Trigonal Ga2Al3P2As3 from first principles

This crystal was built from In2Al3P2As3 (R3m; itself made from AlAs by substitution) by replacing In by Ga.

Structure relaxed by PBE in the program VASP. Also run on that structure: r2SCAN (VASP). Relaxed separately: the machine-learned potential MACE-MPA-0.

Computing times, on virtual CPUs of a shared server
Method | k-points | One run
PBE (VASP) | 9×9×9 | 3.2 min on 6 CPUs
r2SCAN (VASP) | 9×9×9 | 14 min on 8 CPUs
MACE-MPA-0 | n/a | under 1 s on 1 CPU
One run is the wall time to compute the 10-atom cell from scratch, at fixed geometry with those k-points, plus any analysis of its bands, orbitals and charges, which differs between methods.

The formation energy's elemental references include orthorhombic P.

Property | Method and value
Band gap (eV) | PBE gives 1.02, r2SCAN gives 1.43
Formation energy (eV/atom) | PBE gives −0.465, MACE-MPA-0 gives −0.468
Volume per atom (Å³) | PBE gives 22.48, MACE-MPA-0 gives 22.36
Bulk modulus (GPa) | MACE-MPA-0 gives 82
Harmonic-mean electron mass (m_e) | PBE gives 0.108
Harmonic-mean hole mass (m_e) | PBE gives 0.21

In PBE the gap is direct; the valence edge is mainly As p; the conduction edge is mainly Ga s and P s.

At 0 K, MACE-MPA-0 finds no imaginary vibration in a supercell of 40 atoms.

The crystal is trigonal (R3m). Its primitive cell in extended XYZ format, in Å:
10
Lattice="-3.9906 0 0 1.9953 -3.456 0 1.9953 1.152 16.3008" pbc="T T T"
Al 0 -2.304 16.183
Al 0 0 9.894
Al -1.995 -1.152 3.219
P 1.995 -1.152 15.441
P 0 0 12.277
As 0 -2.304 9.046
As -1.995 -1.152 5.697
As 0 0 2.364
Ga 1.995 -1.152 13.044
Ga 0 -2.304 6.563